Relaxed structures: TaNO

A uniaxial stress strained TaNO along [100]. Positive strain is tensile. The atoms and the rest of the lattice relaxed, so that the only stress is the imposed one.

TaNO (P21/c), -0.75% uniaxial strain along [100], relaxed in LDA (VASP):
{"group": "P2_1/c", "cell": {"a": 4.891, "b": 5.015, "c": 5.156, "beta": 99.56}, "sites": [["N", "4e", 0.4394, 0.7434, 0.9814], ["O", "4e", 0.0633, 0.1715, 0.8454], ["Ta", "4e", 0.2946, 0.0457, 0.2156]]}

TaNO (P21/c), +0.75% uniaxial strain along [100], relaxed in LDA (VASP):
{"group": "P2_1/c", "cell": {"a": 4.965, "b": 4.993, "c": 5.146, "beta": 100.19}, "sites": [["N", "4e", 0.4415, 0.7447, 0.9811], ["O", "4e", 0.062, 0.1737, 0.8467], ["Ta", "4e", 0.2938, 0.0461, 0.2151]]}

TaNO (P21/c), +1.5% uniaxial strain along [100], relaxed in LDA (VASP):
{"group": "P2_1/c", "cell": {"a": 5.003, "b": 4.983, "c": 5.141, "beta": 100.51}, "sites": [["N", "4e", 0.4424, 0.7453, 0.981], ["O", "4e", 0.0616, 0.1747, 0.8471], ["Ta", "4e", 0.2934, 0.0464, 0.2148]]}

TaNO (P21/c), +1.5% uniaxial strain along [100], other dimensions held, relaxed in LDA (VASP):
{"group": "P2_1/c", "cell": {"a": 5.003, "b": 5.004, "c": 5.152, "beta": 100.0}, "sites": [["N", "4e", 0.4434, 0.7447, 0.9806], ["O", "4e", 0.062, 0.1744, 0.8476], ["Ta", "4e", 0.2933, 0.0461, 0.2153]]}
